Relaxed structures: Ga2Cu

Films of Ga2Cu with (110) faces were cut to different thicknesses. Each has the bulk's composition, and bare surfaces. The in-plane lattice was held at the bulk's, and all atoms relaxed.

Ga2Cu (Fm-3m), relaxed in PBEsol (GPAW):
{"group": "Fm-3m", "cell": {"a": 5.762}, "sites": [["Cu", "4b", 0, 0, 0.5], ["Ga", "8c", 0.25, 0.25, 0.25]]}

The (110) surface of Ga2Cu (Fm-3m), 4.1 Å film, relaxed in PBEsol (GPAW):
6
Lattice="5.7625 0 0 0 4.0747 0 0 0 15.0306" pbc="T T F"
Cu 0 2.037 6.442
Ga 1.454 0 6.527
Ga 4.308 0 6.527
Ga 1.427 2.037 8.504
Ga 4.335 2.037 8.504
Cu 2.881 0 8.589

The (110) surface of Ga2Cu (Fm-3m), 6.1 Å film, relaxed in PBEsol (GPAW):
9
Lattice="5.7625 0 0 0 4.0747 0 0 0 17.0612" pbc="T T F"
Ga 1.465 0 6.454
Ga 4.297 0 6.454
Cu 0 2.037 6.48
Cu 2.881 0 8.531
Ga 1.428 2.037 8.531
Ga 4.335 2.037 8.531
Ga 1.465 0 10.607
Ga 4.297 0 10.607
Cu 0 2.037 10.582

The (110) surface of Ga2Cu (Fm-3m), 8.1 Å film, relaxed in PBEsol (GPAW):
12
Lattice="5.7625 0 0 0 4.0747 0 0 0 19.0919" pbc="T T F"
Ga 1.52 0 6.419
Ga 4.242 0 6.419
Cu 0 2.037 6.422
Ga 1.433 2.037 8.462
Ga 4.33 2.037 8.462
Cu 2.881 0 8.591
Cu 0 2.037 10.501
Ga 1.448 0 10.63
Ga 4.314 0 10.63
Cu 2.881 0 12.67
Ga 1.361 2.037 12.672
Ga 4.401 2.037 12.672

The (110) surface of Ga2Cu (Fm-3m), 10.2 Å film, relaxed in PBEsol (GPAW):
15
Lattice="5.7625 0 0 0 4.0747 0 0 0 21.1225" pbc="T T F"
Ga 1.479 0 6.479
Ga 4.283 0 6.479
Cu 0 2.037 6.488
Ga 1.46 2.037 8.495
Ga 4.303 2.037 8.495
Cu 2.881 0 8.583
Ga 1.401 0 10.561
Ga 4.362 0 10.561
Cu 0 2.037 10.561
Cu 2.881 0 12.539
Ga 1.46 2.037 12.628
Ga 4.303 2.037 12.628
Ga 1.479 0 14.644
Ga 4.283 0 14.644
Cu 0 2.037 14.634
